Relaxed structures: Cd5SeTe4

In Cd5SeTe4, one Cd atom in 15 (site 3 of 5) was replaced by Li or Al. All runs used one cell of 30 atoms, in which the atoms and the lattice relaxed.

Cd5SeTe4 (Cm), relaxed in PBEsol (Quantum ESPRESSO):
{"group": "Cm", "cell": {"a": 7.868, "b": 4.543, "c": 18.698, "beta": 98.1}, "sites": [["Cd", "2a", 0.0033, 0, 0.0094], ["Cd", "2a", 0.1015, 0.5, 0.8048], ["Cd", "2a", 0.2001, 0, 0.6001], ["Cd", "2a", 0.2985, 0.5, 0.3955], ["Cd", "2a", 0.3968, 0, 0.1903], ["Se", "2a", 0.0507, 0, 0.152], ["Te", "2a", 0.1522, 0.5, 0.9564], ["Te", "2a", 0.2504, 0, 0.7517], ["Te", "2a", 0.3491, 0.5, 0.5471], ["Te", "2a", 0.4474, 0, 0.3426]]}

Li substituting for Cd (site 3 of 5) in Cd5SeTe4 (Cm), 1 in 15, relaxed in PBEsol (Quantum ESPRESSO):
30
Lattice="-6.7802 -3.9145 -0.0399 6.7815 -3.9168 0.0199 2.3414 1.3518 18.454" pbc="T T T"
Te 0 -5.222 0.792
Te -2.26 -1.305 0.79
Te 2.259 -1.306 0.812
Cd 0.019 -5.217 3.594
Cd -2.24 -1.293 3.592
Cd 2.273 -1.292 3.614
Te -4.505 -2.601 4.577
Te 0.011 -2.609 4.592
Te 4.527 -2.603 4.612
Cd -4.515 -2.607 7.397
Cd 0.031 -2.562 7.409
Cd 4.578 -2.609 7.429
Te -2.234 -3.903 8.375
Te 2.285 -3.9 8.395
Te 0.022 0.012 8.433
Li 0.067 0.039 11.121
Cd -2.2 -3.882 11.229
Cd 2.319 -3.881 11.249
Te -2.115 -1.221 12.047
Te 0.054 -5.295 12.053
Te 2.223 -1.223 12.073
Cd 0.074 -5.163 14.838
Cd -2.198 -1.269 14.836
Cd 2.347 -1.271 14.858
Se -4.452 -2.571 15.59
Se 0.07 -2.566 15.613
Se 4.594 -2.573 15.633
Cd -4.432 -2.559 18.208
Cd 0.087 -2.561 18.231
Cd 4.606 -2.561 18.251

Al substituting for Cd (site 3 of 5) in Cd5SeTe4 (Cm), 1 in 15, spin-polarized, relaxed in PBEsol (Quantum ESPRESSO):
30
Lattice="-6.8353 -3.9463 0.0027 6.8297 -3.9367 -0.0014 2.2728 1.3122 18.4086" pbc="T T T"
Te -0.006 -5.252 0.798
Te -2.284 -1.319 0.771
Te 2.278 -1.316 0.797
Cd -0.007 -5.239 3.604
Cd -2.297 -1.326 3.579
Cd 2.289 -1.323 3.603
Te -4.571 -2.639 4.586
Te -0.007 -2.606 4.585
Te 4.57 -2.64 4.584
Cd -4.556 -2.631 7.383
Cd -0.004 -2.625 7.383
Cd 4.554 -2.628 7.382
Te -2.279 -3.944 8.326
Te 2.275 -3.938 8.325
Te 0.004 0.002 8.467
Cd -2.28 -3.945 11.121
Cd 2.274 -3.939 11.12
Al -0.001 -0.001 11.13
Te -0.001 -5.388 12.049
Te -2.164 -1.25 12.047
Te 2.163 -1.244 12.048
Cd -0.01 -5.301 14.975
Cd -2.255 -1.302 14.97
Cd 2.234 -1.295 14.974
Se -0.01 -2.661 15.562
Se -4.539 -2.621 15.576
Se 4.521 -2.615 15.561
Cd -4.559 -2.632 18.231
Cd -0.011 -2.642 18.214
Cd 4.536 -2.625 18.213
